Computed properties of Ti2NbVC2N2 (Pmmm)

Ti2NbVC2N2 was built from Ti2NbVN4 (Pmmm; itself made from TiN by substitution) by replacing 50% of the N by C in an ordered pattern.

r2SCAN: meta-GGA DFT (VASP), gave the structure
PBEsol: plane-wave DFT (VASP), relaxed for itself
MACE-MPA-0: machine-learned potential, relaxed for itself

Computing times, on virtual CPUs of a shared server
Method | k-points | One run
r2SCAN (VASP) | 14×10×7 | not given
r2SCAN (GPAW) | 14×10×7 | 11 min on 8 CPUs
PBEsol (VASP) | 14×10×7 | not given
SCAN (VASP) | 14×10×7 | not given
MACE-MPA-0 | n/a | under 1 s on 1 CPU
One run is the wall time to compute the 8-atom cell from scratch, at fixed geometry with those k-points, plus any analysis of its bands, orbitals and charges, which differs between methods.

The density of states is a broadened average over interpolated bands, and can be 20% or more from the value at the Fermi level itself. The formation energy's elemental references include diamond-cubic C.

The crystal is orthorhombic (Pmmm). Its primitive cell in fractional coordinates:
a, b, c = 3.035, 4.296, 6.064 Å; α, β, γ = 90°, 90°, 90°
N 0 0.5 0.7599
N 0 0.5 0.2401
C 0.5 0 0.5
C 0.5 0 0
Ti 0 0 0.7545
Ti 0 0 0.2455
V 0.5 0.5 0
Nb 0.5 0.5 0.5

At 0 K, MACE-MPA-0 finds no imaginary vibration in a supercell of 32 atoms. Its r2SCAN energy of mixing from Ti2NbVN4 and Ti2NbVC4 in the Pmmm structure is +15 meV/atom.

Formation energy (eV/atom): r2SCAN gives −1.190, PBEsol gives −1.147, MACE-MPA-0 gives −1.053
Volume per atom (Å³): r2SCAN gives 9.89, PBEsol gives 9.65, MACE-MPA-0 gives 9.93
Bulk modulus (GPa): MACE-MPA-0 gives 284
Density of states within 0.4 eV of E_F (states/eV per atom): r2SCAN gives 0.46, PBEsol gives 0.45

It has no band gap in r2SCAN, and the states at the Fermi level are mainly V d and Ti d. The tight-binding model GFN1-xTB disagrees on the volume per atom, giving 8.80 Å³.